Relaxed structures: Cu7Ni

Biaxial strain was applied to Cu7Ni in the (001) plane. Positive strain is tensile. The atoms and the rest of the lattice relaxed, so that the only stress is the imposed one.

Cu7Ni (Fm-3m), -0.8% biaxial strain in the (001) plane, relaxed in PBEsol (VASP):
{"group": "I4/mmm", "cell": {"a": 4.981, "c": 7.181}, "sites": [["Cu", "2a", 0, 0, 0], ["Cu", "4c", 0, 0.5, 0], ["Cu", "8f", 0.25, 0.25, 0.25], ["Ni", "2b", 0, 0, 0.5]]}

Cu7Ni (Fm-3m), -1.6% biaxial strain in the (001) plane, relaxed in PBEsol (VASP):
{"group": "I4/mmm", "cell": {"a": 4.941, "c": 7.255}, "sites": [["Cu", "2a", 0, 0, 0], ["Cu", "4c", 0, 0.5, 0], ["Cu", "8f", 0.25, 0.25, 0.25], ["Ni", "2b", 0, 0, 0.5]]}

Cu7Ni (Fm-3m), -2.4% biaxial strain in the (001) plane, relaxed in PBEsol (VASP):
{"group": "I4/mmm", "cell": {"a": 4.901, "c": 7.332}, "sites": [["Cu", "2a", 0, 0, 0], ["Cu", "4c", 0, 0.5, 0], ["Cu", "8f", 0.25, 0.25, 0.25], ["Ni", "2b", 0, 0, 0.5]]}

Cu7Ni (Fm-3m), -2.4% biaxial strain in the (001) plane, other dimensions held, relaxed in PBEsol (VASP):
{"group": "I4/mmm", "cell": {"a": 4.901, "c": 7.102}, "sites": [["Cu", "2a", 0, 0, 0], ["Cu", "4c", 0, 0.5, 0], ["Cu", "8f", 0.25, 0.25, 0.25], ["Ni", "2b", 0, 0, 0.5]]}
